Relaxed structures: CoCu2Al2

In CoCu2Al2, a fraction x of the Cu atoms was replaced by Ag. Every composition used one cell of 10 atoms with 4 of these sites, and the atoms and the lattice relaxed.

CoCu2Al2 (started in I4/mmm), spin-polarized, relaxed in r2SCAN (VASP):
{"group": "Fmmm", "cell": {"a": 3.886, "b": 3.887, "c": 17.263}, "sites": [["Al", "8i", 0, 0, 0.3105], ["Co", "4b", 0, 0, 0.5], ["Cu", "8i", 0, 0, 0.0928]]}

Co2Cu3AgAl4 (Amm2), spin-polarized, relaxed in r2SCAN (VASP) (doubtful: the cells may differ in a second way, such as a distortion that only some of them made, so their differences needn't come from the stated change):
{"group": "Amm2", "cell": {"a": 3.753, "b": 3.903, "c": 18.61}, "sites": [["Ag", "2a", 0, 0, 0.905], ["Al", "2a", 0, 0, 0.3025], ["Al", "2a", 0, 0, 0.6889], ["Al", "2b", 0.5, 0, 0.1893], ["Al", "2b", 0.5, 0, 0.8014], ["Co", "2a", 0, 0, 0.5057], ["Co", "2b", 0.5, 0, 0.0069], ["Cu", "2a", 0, 0, 0.0971], ["Cu", "2b", 0.5, 0, 0.4063], ["Cu", "2b", 0.5, 0, 0.597]]}

CoCuAgAl2 (Cmcm), spin-polarized, relaxed in r2SCAN (VASP):
{"group": "Cmcm", "cell": {"a": 3.817, "b": 19.501, "c": 3.82}, "sites": [["Ag", "4c", 0, 0.3474, 0.75], ["Al", "4c", 0, 0.0534, 0.25], ["Al", "4c", 0, 0.4462, 0.25], ["Co", "4c", 0, 0.25, 0.25], ["Cu", "4c", 0, 0.1535, 0.75]]}

Co2CuAg3Al4 (Amm2), spin-polarized, unstable to distortion according to a learned potential, relaxed in r2SCAN (VASP) (doubtful: the cells may differ in a second way, such as a distortion that only some of them made, so their differences needn't come from the stated change):
{"group": "Amm2", "cell": {"a": 3.813, "b": 3.994, "c": 19.624}, "sites": [["Ag", "2a", 0, 0, 0.9039], ["Ag", "2b", 0.5, 0, 0.4036], ["Ag", "2b", 0.5, 0, 0.599], ["Al", "2a", 0, 0, 0.2984], ["Al", "2a", 0, 0, 0.6945], ["Al", "2b", 0.5, 0, 0.1933], ["Al", "2b", 0.5, 0, 0.7991], ["Co", "2a", 0, 0, 0.5043], ["Co", "2b", 0.5, 0, 0.0057], ["Cu", "2a", 0, 0, 0.0983]]}

CoAg2Al2 (Fmmm), spin-polarized, relaxed in PBEsol (VASP):
{"group": "Fmmm", "cell": {"a": 3.923, "b": 3.927, "c": 19.609}, "sites": [["Ag", "8i", 0, 0, 0.0953], ["Al", "8i", 0, 0, 0.3031], ["Co", "4b", 0, 0, 0.5]]}

CoAg2Al2 (started in Fmmm), spin-polarized, relaxed in r2SCAN (VASP):
{"group": "I4/mmm", "cell": {"a": 2.768, "c": 20.245}, "sites": [["Ag", "4e", 0, 0, 0.0976], ["Al", "4e", 0, 0, 0.3011], ["Co", "2b", 0, 0, 0.5]]}
